Orthorhombic ScPdIn from first principles

ScPdIn was built from ScPdZn (Cmcm) by replacing Zn by In.

Structure relaxed by r2SCAN in our DFT code. Relaxed separately: PBEsol (our DFT code).

Computing times, on virtual CPUs of a shared AMD EPYC server
Method | k-points | One run
r2SCAN (our DFT code) | 10×10×7 | 64 s on 1 CPU
PBEsol (our DFT code) | 10×10×7 | 46 s on 1 CPU
OFR2 (VASP) | 10×10×7 | not given
SCAN (VASP) | 10×10×7 | not given
HSE06 (our DFT code) | 8×8×6 | 53 s on 6 CPUs
HSE12 (our DFT code) | 8×8×6 | 48 s on 6 CPUs
One run is the wall time to compute the 6-atom cell from scratch, at fixed geometry with those k-points, plus any analysis of its bands, orbitals and charges, which differs between methods.

The cell's proportions changed by 23% as it relaxed. To within 0.02 Å, the relaxed crystal has the higher symmetry P63/mmc. A machine-learned potential finds that this structure, once disturbed, distorts and gains at least 7 meV per atom. In a test of crystals so near a higher symmetry, about one in twenty had stopped over 1 meV per atom short of its minimum. The plasma energy is the unscreened one, from the bands' slopes on the Fermi surface, which was sampled on a fine grid of its own, and not on the k-mesh. It is not the plasmon's energy, which is shifted by transitions between bands. Among metals that have been measured, Drude fits to optical data mostly come within 10% of such values for simple and noble metals. They are up to about 40% lower for transition metals and their compounds, and lower still for strongly correlated ones. The mean over directions is a root mean square. The product ρλ of resistivity and mean free path follows from the Fermi surface alone, which was sampled on a fine grid of its own, and not on the k-mesh. It assumes one mean free path λ for all electrons, and gives neither ρ nor λ by itself. The smaller it is, the less resistivity a thin film's or wire's surfaces add. As a guide to real films it is rough: among metals that have been measured, fits to resistivity against thickness match it for some, and are larger for most, at times tenfold. The mean over directions is a harmonic one.

Method | Formation energy (eV/atom) | Volume per atom (Å³) | Drude plasma energy (mean over directions), in eV | Resistivity times mean free path, ρλ (mean over directions), in 10⁻¹⁶ Ω m²
r2SCAN | −0.767 | 19.05 | 4.92 | 13.5
PBEsol | −0.727 | 18.58 | 4.87 | 13.2

It has no band gap in r2SCAN. It has none in HSE06 or HSE12 either.

At 0 K, PBEsol finds it unstable, with imaginary vibration at the zone centre (down to 37i cm⁻¹).

The crystal is orthorhombic (Cmcm). Its primitive cell in extended XYZ format, in Å:
6
Lattice="2.379 -4.1212 0 2.379 4.1212 0 0 0 5.8284" pbc="T T T"
Sc 2.379 -1.374 1.457
Sc 2.379 1.374 4.371
In 0 0 0
In 0 0 2.914
Pd 2.379 1.373 1.457
Pd 2.379 -1.373 4.371